Trigonal Ba3OTe2 from first principles

This crystal was modelled from Ba3OS2 (P-3m1) by replacing S by Te.

How was it computed?
Structure relaxed by HSE06 in the program VASP. Also run on that structure: SCAN (GPAW). Relaxed separately: r2SCAN (VASP) and the machine-learned potential MACE-MPA-0.

Computing times, on virtual CPUs of a shared Intel Xeon server
Method | k-points | One run
HSE06 (VASP) | 5×5×2 | not given
r2SCAN (VASP) | 7×7×2 | not given
SCAN (GPAW) | 7×7×2 | 3.9 min on 2 CPUs
OFR2 (VASP) | 7×7×2 | not given
r2SCAN0 (VASP) | 4×4×1 | not given
MACE-MPA-0 | n/a | under 1 s on 1 CPU
One run is the wall time to compute the 6-atom cell from scratch, at fixed geometry with those k-points, plus any analysis of its bands, orbitals and charges, which differs between methods. Semilocal runs correct the energies, forces and stresses of HSE06 (VASP) for a coarse k-mesh, and a single run's time leaves them out.

A machine-learned potential finds that this structure, once disturbed, distorts and gains at least 72 meV per atom. Spin-orbit coupling is left out of the properties listed below, though the crystal holds Te.

Where are the atoms?
The crystal is trigonal, P-3m1 (No. 164), with a = 4.549 Å, c = 11.582 Å. Its sites are O 1b (0, 0, 1/2); Te 2d (2/3, 1/3, 0.1892); Ba 1a (0, 0, 0), 2d (1/3, 2/3, 0.3783).

What is known of its stability?
At 0 K, PBEsol in the program Quantum ESPRESSO finds it unstable against strain.

What does the calculation predict?
Band gap (eV): HSE06 gives 2.02, r2SCAN gives 1.65, SCAN gives 1.54
Formation energy (eV/atom): HSE06 gives −2.033, r2SCAN gives −2.149, MACE-MPA-0 gives −1.906
Volume per atom (Å³): HSE06 gives 34.59, r2SCAN gives 34.88, MACE-MPA-0 gives 35.75
Harmonic-mean electron mass (m_e): r2SCAN gives 0.424
Harmonic-mean hole mass (m_e): r2SCAN gives 0.49
Highest TO phonon at Γ (cm⁻¹): MACE-MPA-0 gives 270

In HSE06 the gap is indirect; the valence edge is mainly Te p. r2SCAN0 typically makes a semiconductor's gap 0.7 eV too wide. The hybrid r2SCAN0 in the program VASP disagrees on the band gap, giving 2.85 eV. Local-orbital WC in the program PySCF disagrees on the band gap, giving 0.98 eV.